Relaxed structures: TaNb4VN6

Hydrostatic pressure was applied to TaNb4VN6. The atoms and the lattice relaxed at each pressure.

TaNb4VN6 (P4/mmm), spin-polarized, unstable to distortion according to a learned potential, relaxed in PBEsol (VASP):
{"group": "P4/mmm", "cell": {"a": 3.068, "c": 13.03}, "sites": [["N", "1a", 0, 0, 0], ["N", "1d", 0.5, 0.5, 0.5], ["N", "2g", 0, 0, 0.3417], ["N", "2h", 0.5, 0.5, 0.1659], ["Nb", "2g", 0, 0, 0.1745], ["Nb", "2h", 0.5, 0.5, 0.3384], ["Ta", "1c", 0.5, 0.5, 0], ["V", "1b", 0, 0, 0.5]]}

TaNb4VN6 (P4/mmm), at 2.5 GPa, spin-polarized, relaxed in PBEsol (VASP):
{"group": "P4/mmm", "cell": {"a": 3.061, "c": 12.995}, "sites": [["N", "1a", 0, 0, 0], ["N", "1d", 0.5, 0.5, 0.5], ["N", "2g", 0, 0, 0.3418], ["N", "2h", 0.5, 0.5, 0.166], ["Nb", "2g", 0, 0, 0.1744], ["Nb", "2h", 0.5, 0.5, 0.3383], ["Ta", "1c", 0.5, 0.5, 0], ["V", "1b", 0, 0, 0.5]]}

TaNb4VN6 (P4/mmm), at 5 GPa, spin-polarized, relaxed in PBEsol (VASP):
{"group": "P4/mmm", "cell": {"a": 3.054, "c": 12.963}, "sites": [["N", "1a", 0, 0, 0], ["N", "1d", 0.5, 0.5, 0.5], ["N", "2g", 0, 0, 0.3417], ["N", "2h", 0.5, 0.5, 0.1661], ["Nb", "2g", 0, 0, 0.1743], ["Nb", "2h", 0.5, 0.5, 0.3383], ["Ta", "1c", 0.5, 0.5, 0], ["V", "1b", 0, 0, 0.5]]}

TaNb4VN6 (P4/mmm), at 10 GPa, spin-polarized, relaxed in PBEsol (VASP):
{"group": "P4/mmm", "cell": {"a": 3.04, "c": 12.903}, "sites": [["N", "1a", 0, 0, 0], ["N", "1d", 0.5, 0.5, 0.5], ["N", "2g", 0, 0, 0.3417], ["N", "2h", 0.5, 0.5, 0.1662], ["Nb", "2g", 0, 0, 0.174], ["Nb", "2h", 0.5, 0.5, 0.3382], ["Ta", "1c", 0.5, 0.5, 0], ["V", "1b", 0, 0, 0.5]]}
